Rb2AgTlF6 (C2/m)

The starting structure is a calculated one from the Open Quantum Materials Database.

r2SCAN: meta-GGA DFT (VASP), gave the structure
HSE06: hybrid DFT (VASP), at the r2SCAN geometry
PBEsol: plane-wave DFT (GPAW), relaxed for itself
SevenNet-l3i5: machine-learned potential, relaxed for itself

Computing times, on virtual CPUs of a shared AMD EPYC server
Method | k-points | One run
r2SCAN (VASP) | 7×7×6 | not given
r2SCAN (GPAW) | 7×7×6 | 12 min on 8 CPUs
PBEsol (GPAW) | 7×7×6 | 4 min on 8 CPUs
HSE06 (VASP) | 4×4×4 | not given
SevenNet-l3i5 | n/a | 1 s on 1 CPU
One run is the wall time to compute the 10-atom cell from scratch, at fixed geometry with those k-points, plus any analysis of its bands, orbitals and charges, which differs between methods.

Spin-orbit coupling is left out of the properties listed below, though the crystal holds Tl.

Property | Method and value
Band gap (eV) | r2SCAN gives 0.97, HSE06 gives 2.21, PBEsol gives 0.53
Formation energy (eV/atom) | r2SCAN gives −2.302, PBEsol gives −2.060, SevenNet-l3i5 gives −2.152
Volume per atom (Å³) | r2SCAN gives 18.17, PBEsol gives 17.99, SevenNet-l3i5 gives 19.28
Harmonic-mean electron mass (m_e) | r2SCAN gives 0.543

In r2SCAN the gap is direct; the valence edge is mainly Ag d and F p; the conduction edge is mainly Tl s and F p.

At 0 K, SevenNet-l3i5 finds almost no stiffness against one strain.

Monoclinic, C2/m (No. 12), with a = 10.998 Å, b = 6.274 Å, c = 6.481 Å, β = 125.6°
F 4i (0.2388, 0, 0.307), 8j (0.4624, 0.257, 0.198)
Rb 4i (0.7507, 0, 0.247)
Ag 2d (0, 1/2, 1/2)
Tl 2a (0, 0, 0)

Rb has 5 F at 2.82 to 2.95 Å; Tl has 6 F at 2.18 Å; Ag has 6 F at 2.37 to 2.38 Å.